Relaxed structures: FeO

In FeO, every Fe atom was replaced by Al, V or Mn. Each began in the structure of FeO, and the atoms and the lattice relaxed within its symmetry.

AlO (F-43m), unstable to distortion according to a learned potential, relaxed in LDA:
{"group": "F-43m", "cell": {"a": 4.448}, "sites": [["Al", "4a", 0, 0, 0], ["O", "4c", 0.25, 0.25, 0.25]]}

VO (I-4m2), unstable to distortion according to a learned potential, relaxed in LDA:
{"group": "I-4m2", "cell": {"a": 2.687, "c": 5.496}, "sites": [["O", "2d", 0, 0.5, 0.75], ["V", "2a", 0, 0, 0]]}

MnO (I-4m2), spin-polarized, relaxed in LDA:
{"group": "I-4m2", "cell": {"a": 3.27, "c": 4.226}, "sites": [["Mn", "2a", 0, 0, 0], ["O", "2d", 0, 0.5, 0.75]]}

VO (I-4m2), held on the lattice of FeO, spin-polarized, relaxed in LDA:
{"group": "I-4m2", "cell": {"a": 3.107, "c": 4.225}, "sites": [["O", "2d", 0, 0.5, 0.75], ["V", "2a", 0, 0, 0]]}
